Relaxed structures: Sc2ZnGa

In Sc2ZnGa, every Zn atom was replaced by Ag or Cd. Each began in the structure of Sc2ZnGa, and the atoms and the lattice relaxed within its symmetry.

Sc2ZnGa (Fm-3m), relaxed in LDA (VASP):
{"group": "Fm-3m", "cell": {"a": 6.522}, "sites": [["Ga", "4b", 0, 0, 0.5], ["Sc", "8c", 0.25, 0.25, 0.25], ["Zn", "4a", 0, 0, 0]]}

Sc2ZnGa (Fm-3m), relaxed in OFR2 (VASP):
{"group": "Fm-3m", "cell": {"a": 6.614}, "sites": [["Ga", "4b", 0, 0, 0.5], ["Sc", "8c", 0.25, 0.25, 0.25], ["Zn", "4a", 0, 0, 0]]}

Sc2AgGa (Fm-3m), relaxed in LDA (VASP):
{"group": "Fm-3m", "cell": {"a": 6.635}, "sites": [["Ag", "4a", 0, 0, 0], ["Ga", "4b", 0, 0, 0.5], ["Sc", "8c", 0.25, 0.25, 0.25]]}

Sc2AgGa (Fm-3m), relaxed in OFR2 (VASP):
{"group": "Fm-3m", "cell": {"a": 6.725}, "sites": [["Ag", "4a", 0, 0, 0], ["Ga", "4b", 0, 0, 0.5], ["Sc", "8c", 0.25, 0.25, 0.25]]}

Sc2CdGa (Fm-3m), relaxed in r2SCAN (our DFT code):
{"group": "Fm-3m", "cell": {"a": 6.86}, "sites": [["Cd", "4a", 0, 0, 0], ["Ga", "4b", 0, 0, 0.5], ["Sc", "8c", 0.25, 0.25, 0.25]]}

Sc2CdGa (Fm-3m), relaxed in PBEsol (our DFT code):
{"group": "Fm-3m", "cell": {"a": 6.796}, "sites": [["Cd", "4a", 0, 0, 0], ["Ga", "4b", 0, 0, 0.5], ["Sc", "8c", 0.25, 0.25, 0.25]]}

Sc2CdGa (Fm-3m), relaxed in LDA (VASP):
{"group": "Fm-3m", "cell": {"a": 6.716}, "sites": [["Cd", "4a", 0, 0, 0], ["Ga", "4b", 0, 0, 0.5], ["Sc", "8c", 0.25, 0.25, 0.25]]}

Sc2CdGa (Fm-3m), relaxed in OFR2 (VASP):
{"group": "Fm-3m", "cell": {"a": 6.807}, "sites": [["Cd", "4a", 0, 0, 0], ["Ga", "4b", 0, 0, 0.5], ["Sc", "8c", 0.25, 0.25, 0.25]]}

Sc2CdGa (Fm-3m), relaxed in HSE06 (our DFT code):
{"group": "Fm-3m", "cell": {"a": 6.876}, "sites": [["Cd", "4a", 0, 0, 0], ["Ga", "4b", 0, 0, 0.5], ["Sc", "8c", 0.25, 0.25, 0.25]]}

Sc2CdGa (Fm-3m), held on the lattice of Sc2ZnGa, relaxed in r2SCAN (our DFT code):
{"group": "Fm-3m", "cell": {"a": 6.661}, "sites": [["Cd", "4a", 0, 0, 0], ["Ga", "4b", 0, 0, 0.5], ["Sc", "8c", 0.25, 0.25, 0.25]]}

Sc2CdGa (Fm-3m), held on the lattice of Sc2ZnGa, relaxed in PBEsol (our DFT code):
{"group": "Fm-3m", "cell": {"a": 6.602}, "sites": [["Cd", "4a", 0, 0, 0], ["Ga", "4b", 0, 0, 0.5], ["Sc", "8c", 0.25, 0.25, 0.25]]}

Sc2CdGa (Fm-3m), held on the lattice of Sc2ZnGa, relaxed in LDA (VASP):
{"group": "Fm-3m", "cell": {"a": 6.523}, "sites": [["Cd", "4a", 0, 0, 0], ["Ga", "4b", 0, 0, 0.5], ["Sc", "8c", 0.25, 0.25, 0.25]]}

Sc2CdGa (Fm-3m), held on the lattice of Sc2ZnGa, relaxed in OFR2 (VASP):
{"group": "Fm-3m", "cell": {"a": 6.613}, "sites": [["Cd", "4a", 0, 0, 0], ["Ga", "4b", 0, 0, 0.5], ["Sc", "8c", 0.25, 0.25, 0.25]]}

Sc2CdGa (Fm-3m), held on the lattice of Sc2ZnGa, relaxed in HSE06 (our DFT code):
{"group": "Fm-3m", "cell": {"a": 6.686}, "sites": [["Cd", "4a", 0, 0, 0], ["Ga", "4b", 0, 0, 0.5], ["Sc", "8c", 0.25, 0.25, 0.25]]}
